Relaxed structures from a DFT study of interstitial B in SiO2 (P3221)

They can include metastable forms and reference structures, such as a clean host or a free molecule. Learned potentials proposed many of the starting structures, and made any amorphous part.

A periodic cell (1 B, 48 O and 24 Si atoms, charge -3), relaxed in HSE06:
73
Lattice="-4.9196 -8.521 0 -9.8392 0 0 0 0 -10.8317" pbc="T T T"
Si -10.978 -2.11 -10.752
O -11.938 -6.172 -10.179
O -4.531 -1.672 -10.18
O -6.939 -5.921 -10.147
O -9.54 -1.758 -10.123
O -4.603 -6.954 -9.83
O -9.412 -6.712 -9.725
O -7.039 -2.349 -9.75
O -2.172 -2.627 -9.641
Si -5.966 -6.647 -8.952
Si -10.852 -6.54 -9.045
Si -8.445 -2.138 -9.005
Si -3.609 -2.259 -8.949
O -6.805 -8.049 -8.682
O -4.309 -3.623 -8.454
O -11.212 -7.957 -8.372
O -8.91 -3.523 -8.352
O -10.797 -5.316 -8.006
O -8.332 -0.975 -7.902
O -3.43 -1.204 -7.786
Si -9.856 -4.243 -7.253
Si -12.287 -8.37 -7.222
Si -7.531 -8.328 -7.204
B -5.799 -5.95 -7.143
Si -5.157 -4.143 -7.105
O -13.028 -7.052 -6.815
O -6.02 -2.799 -6.672
O -7.031 -6.629 -6.639
O -10.811 -3.134 -6.584
O -8.877 -7.813 -6.378
O -8.904 -4.932 -6.198
O -1.558 -0.586 -6.18
O -3.978 -4.334 -5.945
O -6.705 -0.476 -5.894
Si -4.012 -6.02 -5.787
Si -8.483 -6.404 -5.567
Si -1.131 -1.95 -5.502
Si -6.1 -1.871 -5.385
O -9.533 -1.728 -4.786
O -12.419 -5.915 -4.719
O -9.833 -6.554 -4.562
O -4.689 -1.692 -4.647
O -4.866 -6.714 -4.517
O -7.488 -6.098 -4.273
O -7.093 -2.526 -4.275
O -2.154 -2.413 -4.336
Si -11.218 -6.409 -3.83
Si -6.129 -6.542 -3.585
Si -8.545 -2.265 -3.643
Si -3.583 -2.237 -3.633
O -11.528 -7.87 -3.124
O -9.115 -3.619 -3.004
O -6.367 -7.978 -2.854
O -4.027 -3.605 -2.913
O -10.979 -5.411 -2.513
O -8.406 -1.175 -2.46
O -3.46 -1.121 -2.465
O -5.852 -5.44 -2.41
Si -9.982 -4.349 -1.857
Si -7.431 -0.002 -1.931
Si -4.932 -4.298 -1.777
Si -2.477 -0.052 -1.78
O -13.275 -7.414 -1.237
O -8.275 -7.409 -1.12
O -10.849 -3.244 -1.06
O -5.863 -3.168 -1.096
O -8.945 -4.957 -0.776
O -6.429 -0.63 -0.821
O -3.98 -4.929 -0.637
O -1.631 -0.764 -0.625
Si -13.386 -6.359 -0.026
Si -8.344 -6.245 -0.005
Si -5.95 -1.955 -0.034

A periodic cell (1 B, 48 O and 24 Si atoms, charge +3), relaxed in DD-RSH-CAM:
73
Lattice="-4.9196 -8.521 0 -9.8392 0 0 0 0 -10.8317" pbc="T T T"
O -7.142 -6.3 -10.082
O -12.136 -6.149 -10.09
O -4.782 -1.781 -9.996
O -2.289 -2.499 -9.867
O -9.886 -1.243 -9.886
O -9.623 -6.862 -9.798
O -7.332 -2.201 -9.825
O -4.66 -7.257 -9.745
Si -10.965 -6.487 -9.052
Si -6.035 -6.549 -9.042
Si -3.624 -2.248 -9.029
Si -8.639 -2.037 -9.041
B -9.799 -0.029 -9.042
O -6.109 -8.094 -8.339
O -3.974 -3.594 -8.281
O -9.152 -3.248 -8.255
O -11.414 -7.765 -8.21
O -8.704 -0.558 -8.199
O -10.79 -5.247 -8.092
O -5.697 -5.465 -8.003
O -3.334 -1.062 -7.994
Si -12.418 -8.336 -7.152
Si -4.928 -4.274 -7.216
Si -9.962 -4.215 -7.228
Si -2.419 -0.112 -7.156
O -8.08 -7.331 -6.692
O -6.006 -3.241 -6.699
O -13.3 -7.283 -6.416
O -10.954 -3.302 -6.409
O -8.884 -4.925 -6.319
O -6.826 -0.904 -6.263
O -4.11 -4.854 -6
O -1.57 -0.798 -6.048
Si -8.4 -6.221 -5.535
Si -6.151 -2.173 -5.525
Si -3.571 -6.156 -5.265
Si -11.043 -2.172 -5.289
O -7.024 -5.947 -4.802
O -4.745 -1.911 -4.821
O -11.98 -5.879 -4.649
O -9.625 -1.932 -4.64
O -9.52 -6.662 -4.484
O -7.14 -2.663 -4.408
O -4.605 -6.666 -4.179
O -2.306 -2.558 -4.225
Si -6.086 -6.466 -3.624
Si -10.859 -6.402 -3.639
Si -8.472 -2.33 -3.623
Si -3.754 -2.299 -3.613
O -6.652 -7.849 -3.071
O -11.356 -7.787 -3.027
O -8.847 -3.651 -2.838
O -4.198 -3.591 -2.77
O -8.243 -1.132 -2.607
O -3.648 -1.068 -2.6
O -6.063 -5.397 -2.442
O -10.699 -5.349 -2.431
Si -7.612 -8.489 -1.985
Si -7.324 -0.025 -1.961
Si -9.77 -4.263 -1.725
Si -5.138 -4.338 -1.715
O -8.468 -7.37 -1.25
O -13.249 -7.537 -1.207
O -10.533 -3.043 -0.988
O -6.019 -3.269 -0.934
O -6.392 -0.664 -0.839
O -1.772 -0.627 -0.833
O -4.333 -5.165 -0.556
O -8.921 -4.924 -0.549
Si -13.416 -6.461 -0.096
Si -1.297 -1.916 -0.097
Si -8.56 -6.373 -0.034
Si -6.093 -1.981 -0.023

A periodic cell (1 B, 48 O and 24 Si atoms, charge +2, net moment 1 μB), relaxed in DD-RSH-CAM:
73
Lattice="-4.9196 -8.521 0 -9.8392 0 0 0 0 -10.8317" pbc="T T T"
Si -6.046 -1.954 -10.829
O -4.677 -1.785 -10.059
O -7.279 -6.348 -10.008
O -12.241 -6.106 -9.986
O -4.754 -7.258 -9.859
O -9.83 -1.268 -9.911
O -9.776 -6.962 -9.849
O -2.228 -2.505 -9.845
O -7.218 -2.033 -9.734
Si -8.679 -2.567 -9.493
Si -6.083 -6.623 -9.069
Si -10.997 -6.373 -9.014
Si -3.582 -2.278 -9.038
B -9.686 -0.075 -9.041
O -6.13 -8.136 -8.357
O -10.589 -5 -8.338
O -3.962 -3.637 -8.323
O -8.665 -0.28 -8.227
O -5.697 -5.503 -8.072
O -8.979 -2.997 -8.005
O -3.333 -1.111 -7.976
O -11.414 -7.426 -7.915
Si -4.917 -4.336 -7.262
Si -9.837 -4.132 -7.245
Si -2.368 -0.168 -7.181
Si -12.485 -8.301 -7.145
O -8.035 -7.403 -6.67
O -5.971 -3.307 -6.714
O -8.818 -4.993 -6.403
O -6.79 -0.929 -6.403
O -10.899 -3.409 -6.326
O -13.342 -7.452 -6.13
O -4.089 -4.951 -6.073
O -1.547 -0.887 -6.068
Si -8.359 -6.256 -5.57
Si -6.224 -2.188 -5.613
Si -11.103 -2.247 -5.261
Si -3.574 -6.173 -5.194
O -6.998 -5.956 -4.814
O -4.892 -1.89 -4.779
O -11.971 -5.822 -4.637
O -7.304 -2.691 -4.581
O -9.493 -6.636 -4.516
O -9.797 -1.985 -4.423
O -2.467 -2.635 -4.316
O -4.59 -6.521 -4.022
Si -10.822 -6.344 -3.671
Si -6.113 -6.429 -3.577
Si -8.484 -2.314 -3.603
Si -3.858 -2.303 -3.63
O -6.664 -7.834 -3.06
O -11.281 -7.711 -3.009
O -4.322 -3.57 -2.765
O -8.686 -3.588 -2.68
O -8.151 -1.054 -2.699
O -3.639 -1.078 -2.628
O -10.642 -5.251 -2.515
O -6.191 -5.373 -2.383
Si -12.161 -8.511 -1.974
Si -7.616 -8.506 -1.982
Si -5.211 -4.339 -1.686
Si -9.742 -4.226 -1.706
O -13.152 -7.538 -1.17
O -8.498 -7.407 -1.248
O -10.572 -3.016 -1.044
O -6.293 -0.691 -0.912
O -6.06 -3.296 -0.844
O -1.773 -0.627 -0.831
O -4.337 -5.183 -0.61
O -9.01 -4.985 -0.513
Si -13.455 -6.473 -0.072
Si -1.248 -1.892 -0.077
Si -8.659 -6.444 -0.013

A periodic cell (1 B, 48 O and 24 Si atoms, charge +1), relaxed in DD-RSH-CAM:
73
Lattice="-4.9196 -8.521 0 -9.8392 0 0 0 0 -10.8317" pbc="T T T"
Si -13.62 -6.587 -10.813
Si -5.909 -2.288 -10.673
Si -10.523 -2.041 -10.713
O -12.167 -6.377 -10.273
O -4.497 -1.744 -10.206
O -7.242 -5.98 -10.062
O -9.237 -2.427 -9.886
O -9.673 -6.822 -9.802
O -1.98 -2.046 -9.785
O -4.851 -6.829 -9.692
O -6.756 -2.731 -9.4
Si -11.052 -6.462 -9.113
Si -3.41 -2.053 -9.079
Si -6.177 -6.325 -8.931
Si -8.181 -2.519 -8.712
O -10.911 -5.033 -8.421
O -3.797 -3.45 -8.409
O -11.444 -7.629 -8.122
O -6.678 -7.518 -8.035
O -5.785 -5.081 -8.042
O -3.459 -0.939 -7.952
O -8.142 -1.161 -7.884
O -8.675 -3.732 -7.8
Si -10.104 -4.253 -7.28
Si -4.736 -4.131 -7.31
Si -7.574 -8.409 -7.075
Si -7.372 -0.001 -7.112
O -10.966 -3.025 -6.747
O -5.547 -3.053 -6.465
O -13.366 -7.589 -6.408
O -8.617 -7.51 -6.291
O -3.811 -4.992 -6.335
O -9.88 -5.245 -6.073
O -6.402 -0.636 -6.019
O -1.705 -0.631 -6.039
Si -3.767 -6.33 -5.47
Si -1.213 -2.036 -5.497
Si -8.983 -6.308 -5.323
Si -5.936 -1.998 -5.34
O -7.636 -5.551 -4.886
O -5.17 -6.525 -4.75
O -9.618 -1.885 -4.813
O -12.442 -6.231 -4.393
O -7.131 -2.566 -4.438
O -2.236 -2.583 -4.399
O -4.693 -1.703 -4.388
O -9.886 -6.838 -4.11
Si -6.485 -6.15 -3.962
Si -8.546 -2.372 -3.751
O -7.193 -7.491 -3.455
Si -3.501 -2.263 -3.49
Si -11.258 -6.494 -3.379
O -9.04 -3.681 -3.002
O -6.098 -5.176 -2.763
O -3.991 -3.593 -2.764
O -8.405 -1.232 -2.61
O -11.669 -7.716 -2.412
O -11.049 -5.231 -2.443
O -3.099 -1.167 -2.383
Si -7.49 -8.227 -2.096
Si -5.002 -4.437 -1.879
Si -9.964 -4.25 -1.831
Si -7.52 -0.333 -1.671
O -6.024 -8.126 -1.403
O -8.438 -7.464 -1.096
O -4.159 -5.542 -1.079
O -10.731 -3.071 -1.084
O -9.052 -4.991 -0.762
O -5.755 -3.513 -0.836
O -13.668 -8.135 -0.724
B -0.233 -0.282 -0.734
O -6.644 -1.108 -0.636
Si -8.591 -6.306 -0.011

A periodic cell (1 B, 48 O and 24 Si atoms, net moment 1 μB), relaxed in DD-RSH-CAM:
73
Lattice="-4.9196 -8.521 0 -9.8392 0 0 0 0 -10.8317" pbc="T T T"
Si -13.321 -6.253 -10.792
O -4.589 -2.109 -10.438
O -7.122 -6.172 -10.25
O -9.561 -1.851 -10.234
O -11.999 -5.958 -9.961
O -4.635 -6.788 -9.824
O -7.105 -2.556 -9.81
O -9.574 -6.787 -9.698
O -2.163 -2.501 -9.67
Si -3.67 -2.364 -9.15
Si -6.044 -6.524 -9.138
Si -8.507 -2.268 -9.114
Si -10.928 -6.484 -8.915
O -4.026 -3.7 -8.35
O -8.985 -3.587 -8.36
O -11.48 -7.818 -8.259
O -6.507 -7.821 -8.319
O -5.963 -5.324 -8.101
O -8.387 -1.104 -8.039
B -4.329 -0.989 -7.96
O -10.667 -5.43 -7.751
O -8.845 -8.485 -7.282
Si -5.047 -4.312 -7.293
Si -9.857 -4.189 -7.175
Si -7.519 -0.046 -7.235
Si -7.308 -8.097 -6.975
O -5.992 -3.25 -6.565
O -10.869 -3.115 -6.589
O -13.423 -7.528 -6.539
O -4.18 -5.033 -6.174
O -7.511 -6.779 -6.147
O -6.668 -0.764 -6.099
O -1.7 -0.702 -6.122
O -8.916 -4.629 -5.958
Si -3.788 -6.387 -5.446
Si -6.147 -2.118 -5.446
Si -1.198 -2.037 -5.43
Si -8.416 -5.915 -5.167
O -4.731 -1.892 -4.756
O -9.651 -1.766 -4.707
O -9.7 -6.676 -4.592
O -12.277 -6.164 -4.637
O -4.999 -6.797 -4.496
O -2.265 -2.545 -4.366
O -7.196 -2.54 -4.326
O -7.375 -5.621 -3.995
Si -11.028 -6.52 -3.715
Si -3.676 -2.347 -3.655
Si -8.572 -2.185 -3.611
Si -6.166 -6.525 -3.451
O -11.317 -7.887 -2.955
O -6.721 -7.938 -2.973
O -4.128 -3.713 -2.969
O -9.062 -3.474 -2.83
O -10.833 -5.357 -2.645
O -8.396 -0.965 -2.593
O -3.567 -1.235 -2.522
O -5.596 -5.735 -2.212
Si -7.362 -0.002 -1.854
Si -4.908 -4.389 -1.753
Si -9.963 -4.31 -1.826
Si -2.651 -0.136 -1.83
O -6.035 -3.398 -1.216
O -8.501 -7.597 -1.09
O -13.041 -7.359 -1.077
O -10.936 -3.319 -1.057
O -9.043 -5.075 -0.773
O -6.496 -0.846 -0.826
O -1.667 -0.807 -0.772
O -3.901 -4.855 -0.608
Si -6.077 -2.217 -0.146
Si -8.565 -6.401 -0.04
Si -11.008 -2.116 -0.015

A periodic cell (1 B, 48 O and 24 Si atoms, charge -2, net moment 1 μB), relaxed in DD-RSH-CAM:
73
Lattice="-4.9196 -8.521 0 -9.8392 0 0 0 0 -10.8317" pbc="T T T"
Si -6.006 -1.967 -10.821
Si -1.226 -2.041 -10.757
O -7.026 -6.196 -10.466
O -12.038 -6.12 -10.128
O -9.663 -1.713 -10.076
O -4.667 -1.723 -10.017
O -4.679 -6.976 -9.948
O -9.534 -6.712 -9.765
O -7.175 -2.346 -9.815
O -2.273 -2.583 -9.7
Si -6.12 -6.743 -9.218
Si -10.93 -6.456 -9.04
Si -8.531 -2.098 -9.027
Si -3.638 -2.284 -8.9
O -6.82 -8.135 -8.734
O -4.212 -3.668 -8.339
O -8.941 -3.445 -8.311
O -11.356 -7.764 -8.244
O -10.803 -5.227 -8.046
O -8.354 -0.929 -7.958
O -3.412 -1.237 -7.759
B -6.196 -5.781 -7.585
Si -9.829 -4.241 -7.254
Si -12.376 -8.379 -7.183
Si -7.478 -8.393 -7.239
Si -5.111 -4.278 -7.117
O -6.964 -6.654 -6.75
O -13.266 -7.221 -6.559
O -5.884 -2.96 -6.561
O -10.734 -3.187 -6.48
O -8.739 -7.853 -6.33
O -8.895 -5.051 -6.295
O -1.479 -0.623 -6.256
O -6.679 -0.574 -5.996
O -4.045 -4.702 -5.935
Si -8.347 -6.427 -5.616
Si -1.13 -1.955 -5.499
Si -3.638 -6.14 -5.393
Si -6.105 -1.933 -5.398
O -9.618 -1.696 -4.68
O -12.1 -5.968 -4.631
O -4.762 -1.714 -4.593
O -9.584 -6.572 -4.468
O -7.267 -6.024 -4.454
O -4.72 -6.704 -4.361
O -7.177 -2.513 -4.359
O -2.247 -2.409 -4.449
Si -10.909 -6.435 -3.686
Si -3.6 -2.212 -3.651
Si -6.073 -6.466 -3.554
Si -8.543 -2.189 -3.626
O -11.318 -7.833 -3.004
O -4.003 -3.558 -2.892
O -9.056 -3.489 -2.879
O -6.433 -7.821 -2.778
O -10.839 -5.339 -2.505
O -5.843 -5.32 -2.462
O -3.402 -1.1 -2.541
O -8.291 -1.049 -2.542
Si -12.246 -8.482 -1.899
Si -7.47 -8.519 -1.796
Si -9.946 -4.239 -1.799
Si -4.918 -4.239 -1.775
O -13.162 -7.362 -1.257
O -8.532 -7.477 -1.22
O -5.816 -3.131 -1.063
O -10.855 -3.174 -1.039
O -6.426 -0.641 -0.771
O -8.994 -4.944 -0.739
O -4.012 -4.942 -0.673
O -1.726 -0.716 -0.644
Si -13.418 -6.348 -0.057
Si -8.519 -6.329 -0.109

A periodic cell (1 B, 48 O and 24 Si atoms, charge -3), relaxed in DD-RSH-CAM:
73
Lattice="-4.9196 -8.521 0 -9.8392 0 0 0 0 -10.8317" pbc="T T T"
Si -11.005 -2.148 -10.741
O -12.04 -6.132 -10.088
O -7.018 -5.944 -10.11
O -4.61 -1.703 -10.113
O -9.623 -1.774 -10.047
O -4.695 -6.936 -9.902
O -9.51 -6.678 -9.802
O -7.122 -2.325 -9.824
O -2.251 -2.615 -9.685
Si -6.011 -6.66 -8.971
Si -10.887 -6.48 -9.043
Si -8.467 -2.107 -9.006
Si -3.641 -2.264 -8.934
O -6.838 -8.043 -8.682
O -4.303 -3.614 -8.4
O -11.21 -7.861 -8.325
O -8.884 -3.451 -8.284
O -10.744 -5.253 -8.044
O -8.275 -0.928 -7.959
O -3.413 -1.204 -7.808
Si -12.266 -8.356 -7.221
Si -7.505 -8.357 -7.204
B -5.804 -5.983 -7.152
Si -9.804 -4.241 -7.242
Si -5.135 -4.178 -7.081
O -13.025 -7.097 -6.733
O -7.005 -6.689 -6.618
O -5.968 -2.853 -6.614
O -10.738 -3.187 -6.499
O -8.821 -7.861 -6.354
O -8.847 -5.011 -6.276
O -1.53 -0.647 -6.242
O -6.67 -0.521 -5.955
O -3.967 -4.398 -5.945
Si -3.999 -6.052 -5.758
Si -8.466 -6.447 -5.59
Si -1.14 -1.969 -5.499
Si -6.111 -1.89 -5.386
O -9.871 -6.519 -4.664
O -12.45 -5.956 -4.665
O -9.606 -1.712 -4.716
O -4.753 -1.712 -4.59
O -4.911 -6.684 -4.53
O -2.221 -2.395 -4.4
O -7.517 -6.172 -4.281
O -7.163 -2.493 -4.333
Si -11.192 -6.381 -3.846
Si -6.145 -6.509 -3.59
Si -8.558 -2.205 -3.635
Si -3.594 -2.199 -3.635
O -11.452 -7.797 -3.071
O -9.09 -3.517 -2.926
O -4.01 -3.526 -2.859
O -6.331 -7.883 -2.772
O -10.912 -5.344 -2.597
O -5.86 -5.344 -2.507
O -8.345 -1.085 -2.524
O -3.4 -1.053 -2.538
Si -12.279 -8.5 -1.933
Si -9.943 -4.337 -1.86
Si -4.924 -4.283 -1.799
Si -2.437 -0.048 -1.777
O -13.179 -7.446 -1.167
O -5.828 -3.201 -1.051
O -8.24 -7.477 -1.049
O -10.802 -3.318 -0.977
O -8.913 -5.028 -0.856
O -6.387 -0.687 -0.875
O -3.999 -4.997 -0.716
O -1.613 -0.852 -0.694
Si -13.418 -6.371 -0.022
Si -8.377 -6.275 -0.013
Si -5.974 -1.98 -0.036

A periodic cell (48 O and 24 Si atoms), relaxed in HSE06:
72
Lattice="-4.9196 -8.521 0 -9.8392 0 0 0 0 -10.8317" pbc="T T T"
Si -6.056 -1.997 -10.829
O -11.988 -6.036 -10.186
O -7.074 -6.012 -10.177
O -9.527 -1.772 -10.204
O -4.596 -1.758 -10.193
O -9.527 -6.769 -9.681
O -4.617 -6.753 -9.681
O -7.063 -2.458 -9.658
O -2.142 -2.514 -9.666
Si -10.977 -6.525 -9.029
Si -6.065 -6.515 -9.022
Si -3.599 -2.264 -9.03
Si -8.527 -2.237 -9.027
O -11.488 -7.905 -8.381
O -6.584 -7.892 -8.371
O -9.026 -3.62 -8.373
O -4.132 -3.641 -8.392
O -10.896 -5.395 -7.884
O -5.986 -5.402 -7.857
O -8.48 -1.103 -7.88
O -3.521 -1.149 -7.869
Si -12.442 -8.505 -7.226
Si -9.963 -4.261 -7.226
Si -5.058 -4.252 -7.222
Si -2.596 -0.006 -7.217
O -8.464 -7.403 -6.565
O -13.352 -7.341 -6.593
O -10.909 -3.135 -6.571
O -5.998 -3.112 -6.586
O -9.024 -4.894 -6.076
O -4.123 -4.861 -6.055
O -6.611 -0.624 -6.06
O -1.662 -0.632 -6.061
Si -8.524 -6.273 -5.416
Si -13.435 -6.243 -5.422
Si -10.986 -2.012 -5.416
Si -6.075 -2 -5.421
O -11.987 -5.995 -4.767
O -7.069 -6.048 -4.767
O -9.532 -1.77 -4.769
O -4.618 -1.752 -4.782
O -4.602 -6.759 -4.273
O -9.534 -6.746 -4.253
O -7.072 -2.51 -4.259
O -2.159 -2.504 -4.261
Si -10.988 -6.511 -3.61
Si -6.051 -6.525 -3.612
Si -8.525 -2.266 -3.612
Si -3.612 -2.244 -3.619
O -11.518 -7.895 -2.984
O -6.544 -7.906 -2.95
O -9.048 -3.644 -2.964
O -4.138 -3.612 -2.96
O -5.976 -5.402 -2.457
O -8.449 -1.148 -2.452
O -3.533 -1.11 -2.474
O -10.915 -5.408 -2.435
Si -7.509 -8.512 -1.809
Si -9.981 -4.261 -1.802
Si -5.051 -4.261 -1.802
Si -7.514 -0.005 -1.816
O -13.37 -7.398 -1.153
O -8.434 -7.357 -1.175
O -10.923 -3.12 -1.169
O -5.997 -3.146 -1.13
O -4.097 -4.888 -0.662
O -6.56 -0.625 -0.672
O -9.05 -4.872 -0.634
O -1.687 -0.631 -0.634
Si -13.441 -6.268 -0.004
Si -8.522 -6.255 -0.002
Si -10.989 -2.01 -0.003

A periodic cell (48 O and 24 Si atoms), relaxed in DD-RSH-CAM:
72
Lattice="-4.9196 -8.521 0 -9.8392 0 0 0 0 -10.8317" pbc="T T T"
Si -8.535 -6.279 -10.83
Si -6.064 -2.021 -10.825
O -9.576 -1.816 -10.156
O -12.061 -6.056 -10.127
O -7.143 -6.003 -10.114
O -4.65 -1.761 -10.145
O -9.596 -6.754 -9.742
O -4.687 -6.731 -9.731
O -7.106 -2.453 -9.703
O -2.2 -2.48 -9.718
Si -10.99 -6.479 -9.025
Si -6.084 -6.469 -9.021
Si -8.523 -2.207 -9.026
Si -3.609 -2.219 -9.029
O -11.444 -7.799 -8.268
O -6.57 -7.811 -8.322
O -4.105 -3.557 -8.329
O -8.979 -3.535 -8.283
O -10.843 -5.298 -7.969
O -8.421 -1.024 -7.965
O -5.935 -5.337 -7.912
O -3.477 -1.081 -7.924
Si -12.414 -8.494 -7.219
Si -7.479 -8.512 -7.22
Si -9.926 -4.241 -7.215
Si -5.019 -4.239 -7.217
O -13.337 -7.401 -6.523
O -8.409 -7.443 -6.507
O -10.86 -3.166 -6.507
O -5.946 -3.154 -6.518
O -9.039 -4.962 -6.108
O -4.095 -4.917 -6.109
O -6.619 -0.692 -6.101
O -1.628 -0.677 -6.128
Si -8.551 -6.302 -5.406
Si -3.622 -6.265 -5.414
Si -6.105 -2.025 -5.406
Si -1.169 -2.018 -5.415
O -12.052 -6.026 -4.718
O -7.148 -6.042 -4.707
O -9.611 -1.765 -4.701
O -4.71 -1.75 -4.695
O -9.605 -6.762 -4.303
O -4.673 -6.714 -4.306
O -7.154 -2.5 -4.305
O -2.246 -2.464 -4.33
Si -11.012 -6.501 -3.608
Si -6.083 -6.48 -3.607
Si -8.558 -2.243 -3.604
Si -3.639 -2.207 -3.608
O -11.516 -7.845 -2.925
O -6.539 -7.832 -2.905
O -9.057 -3.59 -2.925
O -4.112 -3.551 -2.902
O -10.876 -5.377 -2.489
O -5.96 -5.332 -2.508
O -8.414 -1.12 -2.482
O -3.481 -1.069 -2.506
Si -7.463 -8.515 -1.802
Si -9.96 -4.272 -1.805
Si -5.024 -4.257 -1.802
Si -7.493 -0.016 -1.805
O -13.332 -7.453 -1.092
O -8.371 -7.414 -1.103
O -10.889 -3.182 -1.112
O -5.942 -3.18 -1.078
O -4.093 -4.962 -0.72
O -9.032 -4.94 -0.697
O -6.55 -0.687 -0.711
O -1.631 -0.693 -0.702
Si -13.463 -6.301 -0.001
Si -10.993 -2.042 -0.005

A periodic cell (1 B, 48 O and 24 Si atoms, charge -1), relaxed in HSE06:
73
Lattice="-4.9196 -8.521 0 -9.8392 0 0 0 0 -10.8317" pbc="T T T"
Si -6.065 -2.029 -10.819
O -7.041 -6.176 -10.372
O -12.024 -6.084 -10.221
O -9.516 -1.764 -10.151
O -4.605 -1.827 -10.176
O -4.638 -6.99 -9.811
O -9.541 -6.77 -9.747
O -2.141 -2.543 -9.726
O -7.069 -2.479 -9.639
Si -6.107 -6.717 -9.147
Si -10.975 -6.487 -9.071
Si -3.581 -2.352 -9.037
Si -8.509 -2.2 -8.971
O -6.731 -8.094 -8.526
O -4.035 -3.757 -8.405
O -11.452 -7.833 -8.332
O -9.002 -3.546 -8.258
O -10.918 -5.285 -8.015
O -8.423 -1.03 -7.865
O -3.545 -1.294 -7.833
B -6.279 -5.458 -7.646
Si -2.692 -0.059 -7.252
Si -12.441 -8.398 -7.194
Si -10.049 -4.197 -7.207
Si -4.944 -4.146 -7.103
O -7.414 -5.619 -7.017
O -11.022 -3.031 -6.67
O -13.394 -7.229 -6.621
O -5.699 -2.795 -6.616
O -8.643 -7.589 -6.536
O -1.67 -0.565 -6.09
O -6.657 -0.465 -5.966
O -9.388 -4.864 -5.921
O -3.98 -4.72 -5.912
Si -8.412 -6.181 -5.662
Si -1.216 -1.968 -5.46
Si -13.399 -6.183 -5.373
Si -6.037 -1.834 -5.389
O -11.934 -6.084 -4.756
O -9.604 -1.78 -4.788
O -7.081 -6.036 -4.703
O -4.695 -1.583 -4.551
O -7.12 -2.538 -4.423
O -9.397 -6.727 -4.35
O -4.592 -6.727 -4.259
O -2.236 -2.496 -4.326
Si -10.808 -6.522 -3.68
Si -8.519 -2.242 -3.693
Si -6.063 -6.542 -3.611
Si -3.628 -2.26 -3.562
O -11.296 -7.89 -2.948
O -6.51 -7.95 -2.949
O -4.153 -3.655 -2.947
O -8.968 -3.583 -2.947
O -8.345 -1.075 -2.599
O -10.84 -5.366 -2.527
O -5.99 -5.446 -2.421
O -3.423 -1.247 -2.336
Si -12.323 -8.506 -1.884
Si -5.072 -4.301 -1.785
Si -9.929 -4.244 -1.844
Si -2.545 -0.021 -1.798
O -13.291 -7.369 -1.286
O -8.503 -7.438 -1.25
O -10.848 -3.095 -1.181
O -6.013 -3.167 -1.13
O -9.019 -4.901 -0.684
O -6.579 -0.663 -0.666
O -4.151 -4.932 -0.622
O -1.612 -0.59 -0.607
Si -13.462 -6.347 -0.054
Si -8.534 -6.316 -0.092
Si -10.953 -1.996 -0.001

A periodic cell (1 B, 48 O and 24 Si atoms, charge +2, atomic moments summing to 0.6 μB), relaxed in r2SCAN:
73
Lattice="-4.9196 -8.521 0 -9.8392 0 0 0 0 -10.8317" pbc="T T T"
O -4.571 -1.772 -10.168
O -12.096 -6.151 -10.109
O -7.142 -6.219 -10.133
O -9.788 -1.25 -9.975
O -4.667 -7.219 -9.76
O -9.597 -6.988 -9.797
O -2.137 -2.574 -9.765
O -7.115 -2.073 -9.666
Si -8.626 -2.589 -9.537
Si -6.068 -6.576 -9.047
Si -10.928 -6.494 -9.034
Si -3.561 -2.316 -9.047
B -9.698 -0.095 -9.023
O -6.19 -8.14 -8.398
O -4.026 -3.695 -8.376
O -10.659 -5.157 -8.199
O -11.381 -7.69 -8.078
O -8.973 -3.138 -8.082
O -8.733 -0.442 -8.134
O -5.795 -5.513 -7.926
O -3.385 -1.162 -7.925
Si -4.99 -4.271 -7.22
Si -9.907 -4.145 -7.215
Si -2.443 -0.126 -7.177
Si -12.518 -8.319 -7.141
O -6.051 -3.168 -6.762
O -8.146 -7.322 -6.745
O -13.374 -7.216 -6.366
O -11.013 -3.272 -6.442
O -8.917 -4.891 -6.197
O -6.881 -0.815 -6.144
O -1.592 -0.735 -5.988
O -4.152 -4.753 -5.942
Si -8.381 -6.241 -5.521
Si -6.161 -2.12 -5.535
Si -11.036 -2.149 -5.284
Si -3.556 -6.075 -5.235
O -4.698 -1.865 -4.881
O -6.945 -5.993 -4.84
O -11.898 -5.794 -4.722
O -9.576 -1.946 -4.66
O -9.451 -6.735 -4.409
O -7.066 -2.705 -4.346
O -2.264 -2.573 -4.162
O -4.51 -6.582 -4.036
Si -10.864 -6.447 -3.664
Si -6.057 -6.493 -3.586
Si -8.452 -2.401 -3.604
Si -3.764 -2.31 -3.628
O -11.447 -7.861 -3.149
O -6.605 -7.932 -3.082
O -8.863 -3.776 -2.88
O -4.265 -3.635 -2.834
O -3.704 -1.088 -2.566
O -8.285 -1.23 -2.504
O -10.787 -5.434 -2.391
O -6.165 -5.436 -2.363
Si -7.636 -8.495 -1.977
Si -7.367 -0.03 -1.969
Si -9.865 -4.281 -1.743
Si -5.199 -4.326 -1.708
O -8.502 -7.29 -1.356
O -13.295 -7.491 -1.257
O -10.668 -2.988 -1.161
O -6.091 -3.204 -0.975
O -6.348 -0.564 -0.838
O -1.859 -0.577 -0.727
O -4.327 -5.089 -0.534
O -9.062 -4.902 -0.482
Si -13.43 -6.434 -0.084
Si -1.257 -1.897 -0.083
Si -8.588 -6.374 -0.05
Si -6.013 -1.904 -0.022
